Crystal record: SrZnBiH (P3m1)

The starting structure is a calculated one from the Alexandria database (agm005180758).

Method
We optimised the atoms and lattice with plane-wave PBEsol in VASP, keeping the symmetry. We then ran the hybrid HSE06 (VASP) on the result. For comparison we relaxed it with the machine-learned potential PET-OMat-S and r2SCAN (GPAW).

Computing times, on virtual CPUs of a shared Intel Xeon server
Method | k-points | One run
PBEsol (VASP) | 10×10×8 | not given
r2SCAN (GPAW) | 10×10×8 | 1.7 min on 4 CPUs
HSE06 (VASP) | 10×10×8 | not given
HSEsol (VASP) | 6×6×5 | not given
RPA@r2SCAN (VASP) | n/a | not given
PET-OMat-S | n/a | under 1 s on 1 CPU
One run is the wall time to compute the 4-atom cell from scratch, at fixed geometry with those k-points, plus any analysis of its bands, orbitals and charges, which differs between methods. HSE06 (VASP) takes its exact exchange from every second k-point along each axis. The RPA's time for a cell covers about twenty starts of its program, on the primitive cell and several k-meshes, which count as one run.

Spin-orbit coupling is left out of the properties listed below, though the crystal holds Bi.

Structure
The crystal is trigonal (P3m1). Its primitive cell in extended XYZ format, in Å:
4
Lattice="4.4936 0 0 -2.2468 3.8916 0 0 0 4.9728" pbc="T T T"
H 0 2.594 0.238
Zn 0 2.594 1.931
Sr 0 0 0.006
Bi 2.247 1.297 2.72

Sr has 3 H at 2.60 Å.

Properties
Property | PBEsol | HSE06 | PET-OMat-S | r2SCAN
Band gap (eV) | 0.47 | 1.24 | n/a | 0.88
Formation energy (eV/atom) | −0.533 | n/a | −0.489 | n/a
Volume per atom (Å³) | 21.74 | n/a | 23.06 | 22.49
Bulk modulus (GPa) | 43 | n/a | 39 | 43
Shear modulus (GPa) | 29 | n/a | 24 | 30
Debye temperature from elasticity (K) | 243 | n/a | 220 | 246
Highest TO phonon at Γ (cm⁻¹) | 1255 | n/a | 1205 | 1316

In PBEsol the gap is direct; the valence edge is mainly Bi p; the conduction edge is mainly Zn s and Bi s.

Stability
At 0 K, PBEsol finds no imaginary vibration at the zone centre. The RPA's numerical error is about 5 meV per atom in a crystal with a clear gap and 15 in one without, or at times three times that, so it doesn't resolve smaller differences. In RPA@r2SCAN (VASP), at the PBEsol geometry and so with some strain energy, this crystal's formation energy from the elements is −0.607 eV/atom.